Relaxed structures: MgCdSSe

Hydrostatic pressure was applied to MgCdSSe. The atoms and the lattice relaxed at each pressure.

MgCdSSe (P3m1), relaxed in LDA (GPAW):
{"group": "P3m1", "cell": {"a": 4.115, "c": 20.046}, "sites": [["Cd", "1a", 0, 0, 0.5039], ["Cd", "1c", "2/3", "1/3", 0.3408], ["Cd", "1c", "2/3", "1/3", 0.668], ["Mg", "1a", 0, 0, 0.1649], ["Mg", "1a", 0, 0, 0.8255], ["Mg", "1c", "2/3", "1/3", 0.9953], ["S", "1a", 0, 0, 0.6286], ["S", "1c", "2/3", "1/3", 0.465], ["S", "1c", "2/3", "1/3", 0.7927], ["Se", "1a", 0, 0, 0.2921], ["Se", "1a", 0, 0, 0.9526], ["Se", "1c", "2/3", "1/3", 0.1224]]}

MgCdSSe (P3m1), at 1 GPa, relaxed in r2SCAN (our DFT code):
{"group": "P3m1", "cell": {"a": 4.163, "c": 20.273}, "sites": [["Cd", "1a", 0, 0, 0.5039], ["Cd", "1c", "2/3", "1/3", 0.3393], ["Cd", "1c", "2/3", "1/3", 0.6694], ["Mg", "1a", 0, 0, 0.1632], ["Mg", "1a", 0, 0, 0.8273], ["Mg", "1c", "2/3", "1/3", 0.9953], ["S", "1a", 0, 0, 0.6292], ["S", "1c", "2/3", "1/3", 0.4641], ["S", "1c", "2/3", "1/3", 0.7947], ["Se", "1a", 0, 0, 0.2897], ["Se", "1a", 0, 0, 0.9538], ["Se", "1c", "2/3", "1/3", 0.1218]]}

MgCdSSe (P3m1), at 1 GPa, relaxed in PBEsol (our DFT code):
{"group": "P3m1", "cell": {"a": 4.142, "c": 20.138}, "sites": [["Cd", "1a", 0, 0, 0.504], ["Cd", "1c", "2/3", "1/3", 0.3404], ["Cd", "1c", "2/3", "1/3", 0.6685], ["Mg", "1a", 0, 0, 0.1642], ["Mg", "1a", 0, 0, 0.8257], ["Mg", "1c", "2/3", "1/3", 0.995], ["S", "1a", 0, 0, 0.6291], ["S", "1c", "2/3", "1/3", 0.465], ["S", "1c", "2/3", "1/3", 0.7935], ["Se", "1a", 0, 0, 0.2914], ["Se", "1a", 0, 0, 0.9528], ["Se", "1c", "2/3", "1/3", 0.1221]]}

MgCdSSe (P3m1), at 1 GPa, relaxed in LDA (GPAW):
{"group": "P3m1", "cell": {"a": 4.092, "c": 19.934}, "sites": [["Cd", "1a", 0, 0, 0.5039], ["Cd", "1c", "2/3", "1/3", 0.3407], ["Cd", "1c", "2/3", "1/3", 0.6683], ["Mg", "1a", 0, 0, 0.1646], ["Mg", "1a", 0, 0, 0.8256], ["Mg", "1c", "2/3", "1/3", 0.9952], ["S", "1a", 0, 0, 0.6288], ["S", "1c", "2/3", "1/3", 0.465], ["S", "1c", "2/3", "1/3", 0.7931], ["Se", "1a", 0, 0, 0.2917], ["Se", "1a", 0, 0, 0.9526], ["Se", "1c", "2/3", "1/3", 0.1222]]}

MgCdSSe (P3m1), at 2 GPa, relaxed in r2SCAN (our DFT code):
{"group": "P3m1", "cell": {"a": 4.14, "c": 20.161}, "sites": [["Cd", "1a", 0, 0, 0.504], ["Cd", "1c", "2/3", "1/3", 0.3392], ["Cd", "1c", "2/3", "1/3", 0.6697], ["Mg", "1a", 0, 0, 0.163], ["Mg", "1a", 0, 0, 0.8273], ["Mg", "1c", "2/3", "1/3", 0.9953], ["S", "1a", 0, 0, 0.6293], ["S", "1c", "2/3", "1/3", 0.4641], ["S", "1c", "2/3", "1/3", 0.7951], ["Se", "1a", 0, 0, 0.2894], ["Se", "1a", 0, 0, 0.9537], ["Se", "1c", "2/3", "1/3", 0.1217]]}

MgCdSSe (P3m1), at 2 GPa, relaxed in PBEsol (our DFT code):
{"group": "P3m1", "cell": {"a": 4.119, "c": 20.021}, "sites": [["Cd", "1a", 0, 0, 0.504], ["Cd", "1c", "2/3", "1/3", 0.3404], ["Cd", "1c", "2/3", "1/3", 0.6688], ["Mg", "1a", 0, 0, 0.1639], ["Mg", "1a", 0, 0, 0.8257], ["Mg", "1c", "2/3", "1/3", 0.995], ["S", "1a", 0, 0, 0.6292], ["S", "1c", "2/3", "1/3", 0.465], ["S", "1c", "2/3", "1/3", 0.7939], ["Se", "1a", 0, 0, 0.2911], ["Se", "1a", 0, 0, 0.9528], ["Se", "1c", "2/3", "1/3", 0.122]]}

MgCdSSe (P3m1), at 2 GPa, relaxed in LDA (GPAW):
{"group": "P3m1", "cell": {"a": 4.072, "c": 19.829}, "sites": [["Cd", "1a", 0, 0, 0.504], ["Cd", "1c", "2/3", "1/3", 0.3407], ["Cd", "1c", "2/3", "1/3", 0.6686], ["Mg", "1a", 0, 0, 0.1643], ["Mg", "1a", 0, 0, 0.8256], ["Mg", "1c", "2/3", "1/3", 0.9951], ["S", "1a", 0, 0, 0.6289], ["S", "1c", "2/3", "1/3", 0.465], ["S", "1c", "2/3", "1/3", 0.7934], ["Se", "1a", 0, 0, 0.2914], ["Se", "1a", 0, 0, 0.9526], ["Se", "1c", "2/3", "1/3", 0.122]]}

MgCdSSe (P3m1), at 3 GPa, relaxed in r2SCAN (our DFT code):
{"group": "P3m1", "cell": {"a": 4.119, "c": 20.057}, "sites": [["Cd", "1a", 0, 0, 0.504], ["Cd", "1c", "2/3", "1/3", 0.3392], ["Cd", "1c", "2/3", "1/3", 0.6699], ["Mg", "1a", 0, 0, 0.1627], ["Mg", "1a", 0, 0, 0.8273], ["Mg", "1c", "2/3", "1/3", 0.9952], ["S", "1a", 0, 0, 0.6295], ["S", "1c", "2/3", "1/3", 0.4641], ["S", "1c", "2/3", "1/3", 0.7953], ["Se", "1a", 0, 0, 0.2891], ["Se", "1a", 0, 0, 0.9537], ["Se", "1c", "2/3", "1/3", 0.1215]]}

MgCdSSe (P3m1), at 3 GPa, relaxed in PBEsol (our DFT code):
{"group": "P3m1", "cell": {"a": 4.098, "c": 19.912}, "sites": [["Cd", "1a", 0, 0, 0.5041], ["Cd", "1c", "2/3", "1/3", 0.3403], ["Cd", "1c", "2/3", "1/3", 0.669], ["Mg", "1a", 0, 0, 0.1636], ["Mg", "1a", 0, 0, 0.8257], ["Mg", "1c", "2/3", "1/3", 0.9949], ["S", "1a", 0, 0, 0.6294], ["S", "1c", "2/3", "1/3", 0.4651], ["S", "1c", "2/3", "1/3", 0.7943], ["Se", "1a", 0, 0, 0.2907], ["Se", "1a", 0, 0, 0.9528], ["Se", "1c", "2/3", "1/3", 0.1218]]}

MgCdSSe (P3m1), at 3 GPa, relaxed in LDA (GPAW):
{"group": "P3m1", "cell": {"a": 4.053, "c": 19.731}, "sites": [["Cd", "1a", 0, 0, 0.504], ["Cd", "1c", "2/3", "1/3", 0.3406], ["Cd", "1c", "2/3", "1/3", 0.6688], ["Mg", "1a", 0, 0, 0.1641], ["Mg", "1a", 0, 0, 0.8257], ["Mg", "1c", "2/3", "1/3", 0.995], ["S", "1a", 0, 0, 0.6291], ["S", "1c", "2/3", "1/3", 0.465], ["S", "1c", "2/3", "1/3", 0.7938], ["Se", "1a", 0, 0, 0.291], ["Se", "1a", 0, 0, 0.9526], ["Se", "1c", "2/3", "1/3", 0.1219]]}
